Relaxed structures: Fe3Al

In Fe3Al, one Fe atom in 24 (next to 8 Fe) was replaced by Li or Ag. All runs used one cell of 32 atoms, in which the atoms and the lattice relaxed.

Li substituting for Fe (next to 8 Fe) in Fe3Al (Fm-3m), 1 in 24, spin-polarized, relaxed in r2SCAN:
{"group": "Fm-3m", "cell": {"a": 11.581}, "sites": [["Al", "8c", 0.25, 0.25, 0.25], ["Al", "24e", 0, 0, 0.2546], ["Fe", "4b", 0, 0, 0.5], ["Fe", "24d", 0, 0.25, 0.25], ["Fe", "32f", 0.1229, 0.1229, 0.1229], ["Fe", "32f", 0.1259, 0.1259, 0.3741], ["Li", "4a", 0, 0, 0]]}

Li substituting for Fe (next to 8 Fe) in Fe3Al (Fm-3m), 1 in 24, spin-polarized, relaxed in PBEsol:
{"group": "Fm-3m", "cell": {"a": 11.329}, "sites": [["Al", "8c", 0.25, 0.25, 0.25], ["Al", "24e", 0, 0, 0.2519], ["Fe", "4b", 0, 0, 0.5], ["Fe", "24d", 0, 0.25, 0.25], ["Fe", "32f", 0.1245, 0.1245, 0.1245], ["Fe", "32f", 0.1254, 0.1254, 0.3746], ["Li", "4a", 0, 0, 0]]}

Ag substituting for Fe (next to 8 Fe) in Fe3Al (Fm-3m), 1 in 24, spin-polarized, relaxed in r2SCAN:
{"group": "Fm-3m", "cell": {"a": 11.642}, "sites": [["Ag", "4a", 0, 0, 0], ["Al", "8c", 0.25, 0.25, 0.25], ["Al", "24e", 0, 0, 0.2514], ["Fe", "4b", 0, 0, 0.5], ["Fe", "24d", 0, 0.25, 0.25], ["Fe", "32f", 0.1251, 0.1251, 0.3749], ["Fe", "32f", 0.1274, 0.1274, 0.1274]]}

Ag substituting for Fe (next to 8 Fe) in Fe3Al (Fm-3m), 1 in 24, spin-polarized, relaxed in PBEsol:
{"group": "Fm-3m", "cell": {"a": 11.391}, "sites": [["Ag", "4a", 0, 0, 0], ["Al", "8c", 0.25, 0.25, 0.25], ["Al", "24e", 0, 0, 0.252], ["Fe", "4b", 0, 0, 0.5], ["Fe", "24d", 0, 0.25, 0.25], ["Fe", "32f", 0.1254, 0.1254, 0.3746], ["Fe", "32f", 0.1279, 0.1279, 0.1279]]}
